Trigonal TiW2RuN4 from first principles

TiW2RuN4 was modelled from TiMo2RuN4 (P-3m1; itself made from MoN by substitution) by replacing Mo by W.

Method
Structure relaxed by r2SCAN in our DFT code. Relaxed separately: the hybrid HSE06 (our DFT code), PBEsol (our DFT code) and the machine-learned potential SevenNet-0.

Computing times, on virtual CPUs of a shared Intel Xeon server
Method | k-points | One run
r2SCAN (our DFT code) | 15×15×4 | 68 s on 1 CPU
PBEsol (our DFT code) | 15×15×4 | 59 s on 1 CPU
r2SCAN-L (VASP) | 15×15×4 | not given
r2SCAN+SOC (our DFT code) | 15×15×4 | 3.3 min on 1 CPU
HSE06 (our DFT code) | 12×12×3 | 66 s on 4 CPUs
SevenNet-0 | n/a | under 1 s on 1 CPU
One run is the wall time to compute the 8-atom cell from scratch, at fixed geometry with those k-points, plus any analysis of its bands, orbitals and charges, which differs between methods.

HSE06 tends to make a metal's bands too wide and its moments too large, so a GGA is often nearer to measurement. The density of states is a broadened average over interpolated bands, and can be 20% or more from the value at the Fermi level itself.

Structure
The crystal is trigonal (P-3m1). Its primitive cell in extended XYZ format, in Å:
8
Lattice="2.8637 0 0 -1.4319 2.4801 0 0 0 11.216" pbc="T T T"
N 0 1.653 4.169
N 1.432 0.827 7.047
N 1.432 0.827 9.707
N 0 1.653 1.509
Ti 0 0 5.608
W 0 0 2.815
W 0 0 8.4
Ru 0 0 0

Stability
At 0 K, PBEsol finds it unstable against strain.

Properties
Property | r2SCAN | HSE06 | PBEsol | SevenNet-0
Formation energy (eV/atom) | −0.522 | −0.422 | −0.587 | −0.467
Volume per atom (Å³) | 9.96 | 9.82 | 9.80 | 10.32
Density of states at E_F (states/eV per atom) | 0.61 | 0.49 | 0.61 | n/a
Highest phonon at Γ (cm⁻¹) | n/a | n/a | 602 | 624

It has no band gap in r2SCAN. It has none in HSE06 either.